Computed properties of Tl2CS (R-3m)

Tl2CS was built from In2CS (R-3m; itself made from InSb by substitution) by replacing In by Tl.

Method
We optimised the atoms and lattice with plane-wave PBEsol in VASP, keeping the symmetry. For comparison we relaxed it with the machine-learned potential PET-MAD-S 1.6.

Computing times, on virtual CPUs of a shared server
Method | k-points | One run
PBEsol (VASP) | 12×12×12 | 4.7 min on 2 CPUs
PET-MAD-S 1.6 | n/a | under 1 s on 1 CPU
One run is the wall time to compute the 4-atom cell from scratch, at fixed geometry with those k-points, plus any analysis of its bands, orbitals and charges, which differs between methods.

A machine-learned potential finds that this structure, once disturbed, distorts and gains at least 118 meV per atom. The density of states is a broadened average over interpolated bands, and can be 20% or more from the value at the Fermi level itself. The formation energy's elemental references include diamond-cubic C and the S8 molecule. The Fermi velocity is from interpolated bands, which at times puts it 10 to 20% too low.

Properties
Property | PBEsol | PET-MAD-S 1.6
Formation energy (eV/atom) | 0.908 | 0.837
Volume per atom (Å³) | 18.64 | 19.28
Bulk modulus (GPa) | n/a | 83
Density of states at E_F (states/eV per atom) | 0.56 | n/a
Mean Fermi velocity (10⁵ m/s) | 6.3 | n/a

It has no band gap in PBEsol, and the states at the Fermi level are mainly C p and S p.

Stability
At 0 K, PET-MAD-S 1.6 finds it unstable, with imaginary vibration at the zone centre (down to 55i cm⁻¹). In PBEsol it is unstable against its elements.

Structure
{"space_group": "R-3m (No. 166, hexagonal axes)", "abc_angstrom": [3.69, 3.69, 18.971], "angles": [90, 90, 120], "sites": [["C", "3a", 0, 0, 0], ["S", "3b", 0, 0, 0.5], ["Tl", "6c", 0, 0, 0.2632]]}